Relaxed structures: NbWS4

In NbWS4, one S atom in 16 (next to 3 W) was replaced by N, P or Cl. All runs used one cell of 24 atoms, in which the atoms and the lattice relaxed.

N substituting for S (next to 3 W) in NbWS4 (P-6m2), 1 in 16, relaxed in PBE+D3(BJ) (VASP):
{"group": "P3m1", "cell": {"a": 6.424, "c": 12.004}, "sites": [["N", "1a", 0, 0, 0.9136], ["Nb", "1a", 0, 0, 0.4992], ["Nb", "3d", 0.5003, 0.0005, 0.4996], ["S", "1a", 0, 0, 0.1374], ["S", "1b", "1/3", "2/3", 0.3668], ["S", "1b", "1/3", "2/3", 0.6326], ["S", "3d", 0.3329, 0.1664, 0.6327], ["S", "3d", 0.3336, 0.1668, 0.3668], ["S", "3d", 0.5007, 0.0014, 0.8674], ["S", "3d", 0.5011, 0.0021, 0.1229], ["W", "1b", "1/3", "2/3", 0.995], ["W", "3d", 0.3169, 0.1584, 0.9958]]}

Cl substituting for S (next to 3 W) in NbWS4 (P-6m2), 1 in 16, relaxed in PBE+D3(BJ) (VASP):
{"group": "P3m1", "cell": {"a": 6.439, "c": 11.869}, "sites": [["Cl", "1a", 0, 0, 0.8637], ["Nb", "1a", 0, 0, 0.5001], ["Nb", "3d", 0.0012, 0.5006, 0.5], ["S", "1a", 0, 0, 0.1286], ["S", "1b", "1/3", "2/3", 0.3654], ["S", "1b", "1/3", "2/3", 0.6347], ["S", "3d", 0.001, 0.5005, 0.8691], ["S", "3d", 0.3335, 0.1667, 0.3662], ["S", "3d", 0.3339, 0.167, 0.6341], ["S", "3d", 0.5017, 0.0035, 0.1325], ["W", "1b", "1/3", "2/3", 0.0013], ["W", "3d", 0.3373, 0.1687, 0.0002]]}
